ZnH2CdO2Cl2 (P3m1)

This crystal was built from CaH2CdO2Cl2 (P3m1) by replacing Ca by Zn.

Method
r2SCAN: meta-GGA DFT (our DFT code), gave the structure
HSE06: hybrid DFT (VASP), relaxed for itself
PBEsol: plane-wave DFT (our DFT code), relaxed for itself

Computing times, on virtual CPUs of a shared AMD EPYC server
Method | k-points | One run
r2SCAN (our DFT code) | 8×8×3 | 26 s on 1 CPU
PBEsol (our DFT code) | 8×8×3 | 15 s on 1 CPU
r2SCAN+D4 (our DFT code) | 8×8×3 | 50 s on 1 CPU
DD-RSH-CAM (VASP) | 4×4×2 | not given
HSE06 (VASP) | 4×4×2 | not given
One run is the wall time to compute the 8-atom cell from scratch, at fixed geometry with those k-points, plus any analysis of its bands, orbitals and charges, which differs between methods. One run of DD-RSH-CAM (VASP) leaves out the run for its permittivity. Semilocal runs correct the energies, forces and stresses of HSE06 (VASP) for a coarse k-mesh, and a single run's time leaves them out.

The HSE06 k-mesh is coarse, which can put its gap about 0.05 eV off.

Structure
data_ZnH2CdO2Cl2
_symmetry_space_group_name_H-M 'P3m1'
_symmetry_Int_Tables_number 156
_cell_length_a 3.509
_cell_length_b 3.509
_cell_length_c 10.475
_cell_angle_alpha 90
_cell_angle_beta 90
_cell_angle_gamma 120
loop_
_atom_site_label
_atom_site_fract_x
_atom_site_fract_y
_atom_site_fract_z
H1 0 0 0.1583
H2 0 0 0.6762
O1 0 0 0.0657
O2 0 0 0.5839
Cl1 0.3333 0.6667 0.3283
Cl2 0.6667 0.3333 0.8476
Zn1 0.3333 0.6667 0.9947
Cd1 0.6667 0.3333 0.495

Zn has 3 Cl at 2.55 and 3 O at 2.16 Å; Cd has 3 Cl at 2.67 and 3 O at 2.23 Å.

Properties
Property | Method and value
Band gap (eV) | r2SCAN gives 3.24, HSE06 gives 4.12, PBEsol gives 2.56
Formation energy (eV/atom) | r2SCAN gives −1.275, HSE06 gives −1.192, PBEsol gives −1.160
Volume per atom (Å³) | r2SCAN gives 13.96, HSE06 gives 14.42, PBEsol gives 13.65
Mean static permittivity | r2SCAN gives 9.8
Bulk modulus (GPa) | PBEsol gives 42
Harmonic-mean electron mass (m_e) | r2SCAN gives 0.340, HSE06 gives 0.348, PBEsol gives 0.313

In r2SCAN the gap is direct; the valence edge is mainly Cl p and O p. The hybrid DD-RSH-CAM in the program VASP disagrees on the band gap, giving 5.83 eV.

Stability
At 0 K, r2SCAN finds no imaginary vibration at the zone centre, though PBEsol finds a vibration that is very soft or unstable.